Relaxed structures: Sr2CaZn3Sn4

In Sr2CaZn3Sn4, one Sr atom in 6 was replaced by Ba or La. All runs used one cell of 30 atoms, in which the atoms and the lattice relaxed.

Sr2CaZn3Sn4 (C222), relaxed in r2SCAN:
{"group": "C222", "cell": {"a": 6.668, "b": 6.67, "c": 12.013}, "sites": [["Ca", "2a", 0, 0, 0], ["Sn", "2c", 0, 0.5, 0.5], ["Sn", "2d", 0, 0, 0.5], ["Sn", "4k", 0.25, 0.25, 0.153], ["Sr", "4k", 0.25, 0.25, 0.7343], ["Zn", "2b", 0, 0.5, 0], ["Zn", "4k", 0.25, 0.25, 0.3709]]}

Sr2CaZn3Sn4 (C222), relaxed in PBEsol:
{"group": "C222", "cell": {"a": 6.594, "b": 6.6, "c": 11.923}, "sites": [["Ca", "2a", 0, 0, 0], ["Sn", "2c", 0, 0.5, 0.5], ["Sn", "2d", 0, 0, 0.5], ["Sn", "4k", 0.25, 0.25, 0.153], ["Sr", "4k", 0.25, 0.25, 0.7339], ["Zn", "2b", 0, 0.5, 0], ["Zn", "4k", 0.25, 0.25, 0.3708]]}

Ba substituting for Sr in Sr2CaZn3Sn4 (C222), 1 in 6, relaxed in r2SCAN:
30
Lattice="4.731 4.7437 0 9.4545 -4.7362 0 0 0 -12.0174" pbc="T T T"
Zn 7.094 2.374 -12
Sn 2.382 -0.057 -10.178
Sn 11.821 0.006 -10.2
Sn 7.075 0.062 -10.178
Ba 9.456 -2.366 -8.859
Sr 4.744 -2.361 -8.823
Sr 4.713 2.366 -8.823
Zn 11.821 0.006 -7.553
Zn 2.376 -0.031 -7.549
Zn 7.081 0.036 -7.549
Sn 7.084 -2.359 -6.004
Sn 4.728 0.002 -5.996
Sn 9.457 0.015 -5.999
Sn 2.373 2.364 -6.004
Sn 7.094 2.374 -5.989
Sn 4.731 4.734 -5.999
Zn 4.735 -2.369 -4.453
Zn 9.456 -2.366 -4.465
Zn 4.722 2.374 -4.453
Sr 2.365 -0.004 -3.194
Sr 7.092 0.009 -3.194
Sr 11.821 0.006 -3.192
Sn 4.731 -2.367 -1.837
Sn 9.456 -2.366 -1.836
Sn 4.726 2.372 -1.837
Zn 7.088 -2.371 -0.019
Ca 0.015 -0.007 -0.007
Ca 4.728 0.002 -0.008
Ca 9.442 0.012 -0.007
Zn 2.369 2.376 -0.019

Ba substituting for Sr in Sr2CaZn3Sn4 (C222), 1 in 6, relaxed in PBEsol:
30
Lattice="4.6769 4.6919 0 9.3455 -4.6834 0 0 0 -11.9251" pbc="T T T"
Sn 2.353 -0.057 -10.1
Sn 11.685 0.007 -10.117
Sn 6.995 0.062 -10.1
Ba 9.347 -2.339 -8.784
Sr 4.689 -2.334 -8.75
Sr 4.66 2.34 -8.75
Zn 2.347 -0.026 -7.493
Zn 7.001 0.032 -7.493
Zn 11.685 0.007 -7.497
Sn 7.005 -2.333 -5.961
Sn 9.349 0.012 -5.954
Sn 2.343 2.339 -5.961
Sn 4.676 4.686 -5.954
Sn 4.674 0.003 -5.949
Sn 7.013 2.349 -5.944
Zn 4.682 -2.344 -4.42
Zn 9.347 -2.339 -4.427
Zn 4.666 2.35 -4.42
Sr 2.337 -0.004 -3.175
Sr 7.011 0.01 -3.175
Sr 11.685 0.007 -3.173
Sn 4.679 -2.339 -1.824
Sn 9.347 -2.339 -1.821
Sn 4.669 2.345 -1.824
Zn 7.009 -2.341 -0.006
Ca 0.013 -0.007 -0.007
Ca 4.674 0.003 -0.009
Ca 9.336 0.013 -0.007
Zn 2.339 2.347 -0.006
Zn 7.013 2.349 0.001

La substituting for Sr in Sr2CaZn3Sn4 (C222), 1 in 6, relaxed in r2SCAN:
30
Lattice="4.7096 4.738 0 9.3996 -4.7188 0 0 0 -11.9314" pbc="T T T"
Ca 4.703 0.006 -11.916
Sn 7.086 -0.076 -10.092
Sn 11.758 0.016 -10.07
Sn 2.32 0.089 -10.092
Sr 4.729 2.376 -8.755
Sr 9.387 2.374 -8.755
La 9.403 -2.353 -8.665
Zn 2.379 0.015 -7.487
Zn 7.027 -0.003 -7.487
Zn 11.758 0.016 -7.48
Sn 9.405 -4.699 -5.978
Sn 7.062 -2.366 -5.977
Sn 11.744 -2.34 -5.977
Sn 4.703 0.006 -5.955
Sn 9.401 -0.007 -5.978
Sn 7.058 2.375 -5.98
Zn 9.403 -2.353 -4.434
Zn 4.715 2.373 -4.444
Zn 9.4 2.378 -4.444
Sr 2.357 0.004 -3.189
Sr 7.049 0.009 -3.189
Sr 11.758 0.016 -3.187
Sn 4.7 -2.355 -1.822
Sn 9.403 -2.353 -1.817
Sn 4.706 2.368 -1.822
Zn 7.058 2.375 -0.056
Zn 7.05 -2.355 -0.027
Ca 9.422 0.012 -0.002
Ca 14.093 0.02 -0.002
Zn 2.357 2.368 -0.027

La substituting for Sr in Sr2CaZn3Sn4 (C222), 1 in 6, relaxed in PBEsol:
30
Lattice="4.6553 4.6784 0 9.2966 -4.6646 0 0 0 -11.8486" pbc="T T T"
Ca 4.651 0.005 -11.831
Sn 7.01 -0.076 -10.024
Sn 11.627 0.011 -10.003
Sn 2.291 0.085 -10.024
Sr 4.672 2.346 -8.698
Sr 9.284 2.341 -8.698
La 9.299 -2.328 -8.613
Zn 2.35 0.013 -7.443
Zn 6.952 -0.003 -7.443
Zn 11.627 0.011 -7.437
Sn 9.302 -4.647 -5.941
Sn 6.984 -2.338 -5.94
Sn 11.614 -2.317 -5.94
Sn 4.651 0.005 -5.914
Sn 9.296 -0.009 -5.941
Sn 6.978 2.344 -5.939
Zn 9.299 -2.328 -4.401
Zn 4.659 2.346 -4.408
Zn 9.298 2.341 -4.408
Sr 2.331 0.002 -3.167
Sr 6.97 0.008 -3.167
Sr 11.627 0.011 -3.166
Sn 4.65 -2.326 -1.809
Sn 9.299 -2.328 -1.807
Sn 4.651 2.335 -1.809
Zn 6.978 -2.334 -0.013
Zn 11.62 -2.321 -0.013
Ca 9.318 0.007 -0.004
Ca 13.935 0.016 -0.004
Zn 6.978 2.344 -0.026
